Relaxed structures: CdGeS2

A uniaxial stress strained CdGeS2 along [001]. Positive strain is tensile. The atoms and the rest of the lattice relaxed, so that the only stress is the imposed one.

CdGeS2 (I4/mcm), unstable to distortion according to a learned potential, relaxed in PBE+D3(BJ) (VASP):
{"group": "I4/mcm", "cell": {"a": 8.287, "c": 5.835}, "sites": [["Cd", "4a", 0, 0, 0.25], ["Ge", "4b", 0, 0.5, 0.25], ["S", "8h", 0.1498, 0.3502, 0]]}

CdGeS2 (I4/mcm), +0.75% uniaxial strain along [001], relaxed in PBE+D3(BJ) (VASP):
{"group": "I4/mcm", "cell": {"a": 8.27, "c": 5.879}, "sites": [["Cd", "4a", 0, 0, 0.25], ["Ge", "4b", 0, 0.5, 0.25], ["S", "8h", 0.1496, 0.3504, 0]]}

CdGeS2 (I4/mcm), +1.5% uniaxial strain along [001], relaxed in PBE+D3(BJ) (VASP):
{"group": "I4/mcm", "cell": {"a": 8.254, "c": 5.923}, "sites": [["Cd", "4a", 0, 0, 0.25], ["Ge", "4b", 0, 0.5, 0.25], ["S", "8h", 0.1495, 0.3505, 0]]}

CdGeS2 (I4/mcm), +2.25% uniaxial strain along [001], relaxed in PBE+D3(BJ) (VASP):
{"group": "I4/mcm", "cell": {"a": 8.238, "c": 5.966}, "sites": [["Cd", "4a", 0, 0, 0.25], ["Ge", "4b", 0, 0.5, 0.25], ["S", "8h", 0.1493, 0.3507, 0]]}

CdGeS2 (I4/mcm), +2.25% uniaxial strain along [001], other dimensions held, relaxed in PBE+D3(BJ) (VASP):
{"group": "I4/mcm", "cell": {"a": 8.285, "c": 5.966}, "sites": [["Cd", "4a", 0, 0, 0.25], ["Ge", "4b", 0, 0.5, 0.25], ["S", "8h", 0.1484, 0.3516, 0]]}
